Relaxed structures: LaPtGe2

In LaPtGe2, one Ge atom in 16 (3-fold site) was replaced by Al, Ga or Sn. All runs used one cell of 32 atoms, in which the atoms and the lattice relaxed.

LaPtGe2 (P21/m), relaxed in PBEsol:
{"group": "P2_1/m", "cell": {"a": 4.363, "b": 4.405, "c": 8.871, "beta": 104.22}, "sites": [["Ge", "2e", 0.2505, 0.75, 0.5013], ["Ge", "2e", 0.4665, 0.25, 0.9286], ["La", "2e", 0.1083, 0.25, 0.2167], ["Pt", "2e", 0.3218, 0.25, 0.6436]]}

LaPtGe2 (P21/m), relaxed in r2SCAN:
{"group": "P2_1/m", "cell": {"a": 4.426, "b": 4.429, "c": 8.92, "beta": 104.35}, "sites": [["Ge", "2e", 0.2502, 0.75, 0.5004], ["Ge", "2e", 0.4659, 0.25, 0.9275], ["La", "2e", 0.1082, 0.25, 0.2165], ["Pt", "2e", 0.3205, 0.25, 0.6413]]}

Al substituting for Ge (3-fold site) in LaPtGe2 (P21/m), 1 in 16, relaxed in PBEsol:
32
Lattice="0 0 8.8173 8.7196 -0.002 -4.4086 2.178 8.6156 -4.4086" pbc="T T T"
Pt 8.719 5.551 -5.511
Ge 8.771 8.006 -5.511
Ge 6.54 0.616 -3.306
Pt 6.539 3.069 -3.308
Ge 4.358 4.325 -3.307
Ge 8.721 4.321 -3.31
La 2.167 6.741 -3.339
La 6.551 6.738 -3.336
La 4.35 1.854 -1.102
La 8.706 1.905 -1.102
Ge 2.174 4.303 -1.102
Ge 6.537 4.296 -1.102
Pt 4.357 5.539 -1.102
Pt 8.717 5.545 -1.102
Al 4.36 7.944 -1.102
Ge 8.664 8.003 -1.102
Ge 6.54 0.616 1.101
Pt 2.179 3.067 1.094
Pt 6.539 3.069 1.104
Ge 4.358 4.325 1.103
Ge 8.721 4.321 1.106
La 2.167 6.741 1.134
La 6.551 6.738 1.132
Ge 2.178 0.606 1.15
La 4.372 1.901 3.306
La 8.726 1.86 3.306
Ge 2.181 4.289 3.306
Ge 6.541 4.292 3.306
Pt 4.359 5.55 3.306
Ge 4.362 8.014 3.306
Ge 2.178 0.606 5.463
Pt 2.179 3.067 5.519

Al substituting for Ge (3-fold site) in LaPtGe2 (P21/m), 1 in 16, relaxed in r2SCAN:
32
Lattice="0 0 8.8621 8.847 -0.002 -4.4311 2.2098 8.6606 -4.4311" pbc="T T T"
Pt 8.851 5.559 -5.539
Ge 8.893 8.037 -5.539
La 2.197 6.778 -3.359
La 6.648 6.775 -3.356
Ge 6.636 0.629 -3.321
Pt 6.633 3.105 -3.324
Ge 4.421 4.34 -3.321
Ge 8.848 4.335 -3.327
La 4.411 1.859 -1.108
La 8.831 1.915 -1.108
Ge 2.21 4.333 -1.108
Ge 6.628 4.329 -1.108
Pt 4.42 5.56 -1.108
Pt 8.842 5.553 -1.108
Al 4.42 7.974 -1.108
Ge 8.796 8.035 -1.108
Ge 6.636 0.629 1.106
Pt 2.211 3.103 1.1
Pt 6.633 3.105 1.109
Ge 4.421 4.34 1.106
Ge 8.848 4.335 1.112
La 2.197 6.778 1.143
La 6.648 6.775 1.14
Ge 2.212 0.617 1.166
La 4.44 1.911 3.323
La 8.856 1.866 3.323
Ge 2.212 4.321 3.323
Ge 6.641 4.322 3.323
Pt 4.424 5.554 3.323
Ge 4.424 8.044 3.323
Ge 2.212 0.617 5.48
Pt 2.211 3.103 5.546

Ga substituting for Ge (3-fold site) in LaPtGe2 (P21/m), 1 in 16, relaxed in PBEsol:
32
Lattice="0 0 8.8167 8.7128 -0.0024 -4.4083 2.1759 8.6128 -4.4083" pbc="T T T"
Pt 8.713 5.551 -5.51
Ge 8.735 8.004 -5.51
Ge 6.537 0.612 -3.306
Pt 6.534 3.065 -3.31
Ge 4.355 4.32 -3.308
Ge 8.713 4.322 -3.309
La 2.172 6.74 -3.323
La 6.539 6.737 -3.322
La 4.349 1.859 -1.102
La 8.7 1.896 -1.102
Ge 2.172 4.294 -1.102
Ge 6.532 4.287 -1.102
Pt 4.354 5.523 -1.102
Pt 8.71 5.545 -1.102
Ga 4.356 7.966 -1.102
Ge 8.683 8 -1.102
Ge 2.176 0.608 1.144
Ge 6.537 0.612 1.102
Pt 2.177 3.066 1.098
Pt 6.534 3.065 1.106
Ge 4.355 4.32 1.104
Ge 8.713 4.322 1.105
La 2.172 6.74 1.119
La 6.539 6.737 1.117
La 4.367 1.891 3.306
La 8.717 1.861 3.306
Ge 2.179 4.291 3.306
Ge 6.535 4.292 3.306
Pt 4.355 5.553 3.306
Ge 4.358 8.012 3.306
Ge 2.176 0.608 5.469
Pt 2.177 3.066 5.514

Ga substituting for Ge (3-fold site) in LaPtGe2 (P21/m), 1 in 16, relaxed in r2SCAN:
32
Lattice="0 0 8.8638 8.8384 -0.0025 -4.4319 2.2071 8.6576 -4.4319" pbc="T T T"
Pt 8.841 5.56 -5.54
Ge 8.86 8.036 -5.54
Ge 6.631 0.625 -3.323
Pt 6.628 3.101 -3.327
Ge 4.417 4.336 -3.325
Ge 8.838 4.337 -3.327
La 2.201 6.778 -3.344
La 6.634 6.774 -3.342
La 4.411 1.864 -1.108
La 8.823 1.906 -1.108
Ge 2.205 4.324 -1.108
Ge 6.624 4.319 -1.108
Pt 4.416 5.536 -1.108
Pt 8.834 5.554 -1.108
Ga 4.415 7.994 -1.108
Ge 8.809 8.033 -1.108
Ge 6.631 0.625 1.107
Pt 2.208 3.102 1.105
Pt 6.628 3.101 1.111
Ge 4.417 4.336 1.109
Ge 8.838 4.337 1.111
La 2.201 6.778 1.128
La 6.634 6.774 1.126
Ge 2.209 0.622 1.155
La 4.434 1.901 3.324
La 8.844 1.867 3.324
Ge 2.209 4.321 3.324
Ge 6.632 4.321 3.324
Pt 4.419 5.557 3.324
Ge 4.42 8.041 3.324
Ge 2.209 0.622 5.493
Pt 2.208 3.102 5.543

Sn substituting for Ge (3-fold site) in LaPtGe2 (P21/m), 1 in 16, relaxed in PBEsol:
32
Lattice="0 0 8.8612 8.7463 -0.0014 -4.4306 2.1852 8.6396 -4.4306" pbc="T T T"
Pt 8.746 5.567 -5.538
Ge 8.754 8.028 -5.538
La 2.161 6.745 -3.352
Ge 6.575 0.613 -3.324
Pt 6.566 3.075 -3.332
Ge 4.379 4.319 -3.34
Ge 8.739 4.339 -3.325
La 6.579 6.748 -3.348
La 4.394 1.885 -1.108
La 8.724 1.913 -1.108
Ge 2.161 4.302 -1.108
Ge 6.579 4.287 -1.108
Pt 4.376 5.439 -1.108
Pt 8.738 5.561 -1.108
Sn 4.36 8.026 -1.108
Ge 8.707 8.024 -1.108
Ge 2.204 0.67 1.008
Ge 6.575 0.613 1.108
Pt 2.177 3.108 1.108
Pt 6.566 3.075 1.117
Ge 4.379 4.319 1.125
Ge 8.739 4.339 1.11
La 2.161 6.745 1.137
La 6.579 6.748 1.133
La 4.397 1.91 3.323
La 8.73 1.877 3.323
Ge 2.179 4.309 3.323
Ge 6.568 4.308 3.323
Pt 4.375 5.547 3.323
Ge 4.356 7.997 3.323
Pt 2.177 3.108 5.538
Ge 2.204 0.67 5.638

Sn substituting for Ge (3-fold site) in LaPtGe2 (P21/m), 1 in 16, relaxed in r2SCAN:
32
Lattice="0 0 8.906 8.8761 -0.0012 -4.453 2.2179 8.6847 -4.453" pbc="T T T"
Pt 8.876 5.575 -5.566
Ge 8.884 8.06 -5.566
Ge 4.444 4.333 -3.358
La 2.191 6.782 -3.369
La 6.682 6.784 -3.364
Ge 6.665 0.625 -3.34
Pt 6.664 3.112 -3.35
Ge 8.87 4.351 -3.342
La 4.459 1.894 -1.113
La 8.85 1.92 -1.113
Ge 2.195 4.334 -1.113
Ge 6.675 4.319 -1.113
Pt 4.441 5.447 -1.113
Pt 8.867 5.569 -1.113
Sn 4.43 8.057 -1.113
Ge 8.852 8.056 -1.113
Ge 2.227 0.683 1.012
Ge 6.665 0.625 1.113
Pt 2.211 3.144 1.113
Pt 6.664 3.112 1.123
Ge 4.444 4.333 1.131
Ge 8.87 4.351 1.116
La 2.191 6.782 1.142
La 6.682 6.784 1.137
La 4.464 1.916 3.34
La 8.857 1.888 3.34
Ge 2.213 4.34 3.34
Ge 6.664 4.341 3.34
Pt 4.439 5.559 3.34
Ge 4.432 8.033 3.34
Pt 2.211 3.144 5.566
Ge 2.227 0.683 5.668
